Relaxed structures from a DFT study of GaAs (F-43m) with Sn on 1.56% of the Ga sites (3.4×10²⁰ cm⁻³); periodic array of neutral dopants, at the undoped r2SCAN lattice

They can include metastable forms, forms that only their symmetry keeps from distorting, and reference structures, such as a clean host or a free molecule. Many lattices were held, and may come from another functional.

A doped cell (64 As, 63 Ga and 1 Sn atoms), relaxed in r2SCAN on the undoped crystal's lattice:
128
Lattice="0 11.336 11.336 11.336 0 11.336 11.336 11.336 0" pbc="T T T"
Sn 0 0 0
As 4.261 4.261 1.423
As 7.075 7.075 1.423
As 1.503 1.503 1.503
As 9.833 9.833 1.503
As 4.261 1.423 4.261
As 1.423 4.261 4.261
As 7.085 4.251 4.251
As 4.251 7.085 4.251
As 9.913 7.075 4.261
As 7.075 9.913 4.261
As 12.754 9.918 4.262
As 9.918 12.754 4.262
Ga 5.668 5.668 5.668
Ga 8.503 8.503 5.673
Ga 11.336 11.336 5.678
Ga 14.169 14.169 5.673
As 7.075 1.423 7.075
As 4.251 4.251 7.085
As 9.913 4.261 7.075
As 1.423 7.075 7.075
As 7.085 7.085 7.085
As 12.752 7.085 7.085
As 4.261 9.913 7.075
As 9.919 9.919 7.088
As 15.587 9.92 7.085
As 7.085 12.752 7.085
As 12.753 12.753 7.088
As 9.92 15.587 7.085
Ga 8.503 5.673 8.503
Ga 5.673 8.503 8.503
Ga 11.338 8.503 8.503
Ga 8.503 11.338 8.503
Ga 14.169 11.334 8.503
Ga 11.334 14.169 8.503
Ga 16.999 14.169 8.503
Ga 14.169 16.999 8.503
As 9.833 1.503 9.833
As 1.503 9.833 9.833
As 7.075 4.261 9.913
As 12.754 4.262 9.918
As 4.261 7.075 9.913
As 9.919 7.088 9.919
As 15.587 7.085 9.92
As 7.088 9.919 9.919
As 12.753 9.919 9.919
As 18.41 9.918 9.918
As 4.262 12.754 9.918
As 9.919 12.753 9.919
As 15.584 12.753 9.919
As 7.085 15.587 9.92
As 12.753 15.584 9.919
As 9.918 18.41 9.918
Ga 11.336 5.678 11.336
Ga 8.503 8.503 11.338
Ga 14.169 8.503 11.334
Ga 5.678 11.336 11.336
Ga 11.336 11.336 11.336
Ga 16.994 11.336 11.336
Ga 8.503 14.169 11.334
Ga 14.169 14.169 11.338
Ga 11.336 16.994 11.336
Ga 17.004 17.004 11.339
Ga 19.803 14.205 11.36
Ga 14.205 19.803 11.36
As 9.918 4.262 12.754
As 7.085 7.085 12.752
As 12.753 7.088 12.753
As 4.262 9.918 12.754
As 9.919 9.919 12.753
As 15.584 9.919 12.753
As 7.088 12.753 12.753
As 12.753 12.753 12.753
As 18.41 12.754 12.754
As 9.919 15.584 12.753
As 15.587 15.587 12.752
As 12.754 18.41 12.754
Ga 14.169 5.673 14.169
Ga 11.334 8.503 14.169
Ga 16.999 8.503 14.169
Ga 8.503 11.334 14.169
Ga 14.169 11.338 14.169
Ga 19.803 11.36 14.205
Ga 5.673 14.169 14.169
Ga 11.338 14.169 14.169
Ga 16.998 14.175 14.175
Ga 22.648 14.205 14.205
Ga 8.503 16.999 14.169
Ga 14.175 16.998 14.175
Ga 19.832 17.01 14.175
Ga 11.36 19.803 14.205
Ga 17.01 19.832 14.175
Ga 14.205 22.648 14.205
As 9.92 7.085 15.587
As 7.085 9.92 15.587
As 12.753 9.919 15.584
As 9.919 12.753 15.584
As 15.587 12.752 15.587
As 12.752 15.587 15.587
As 18.42 15.588 15.588
As 15.588 18.42 15.588
Ga 14.169 8.503 16.999
Ga 11.336 11.336 16.994
Ga 17.004 11.339 17.004
Ga 8.503 14.169 16.999
Ga 14.175 14.175 16.998
Ga 19.832 14.175 17.01
Ga 11.339 17.004 17.004
Ga 17.004 17.004 17.004
Ga 22.669 17.004 17.004
Ga 14.175 19.832 17.01
Ga 19.832 19.832 16.998
Ga 17.004 22.669 17.004
As 9.918 9.918 18.41
As 12.754 12.754 18.41
As 15.588 15.588 18.42
As 18.42 18.42 18.42
Ga 14.205 11.36 19.803
Ga 11.36 14.205 19.803
Ga 17.01 14.175 19.832
Ga 14.175 17.01 19.832
Ga 19.832 16.998 19.832
Ga 16.998 19.832 19.832
Ga 22.648 19.803 19.803
Ga 19.803 22.648 19.803
Ga 14.205 14.205 22.648
Ga 19.803 19.803 22.648
Ga 17.004 17.004 22.669
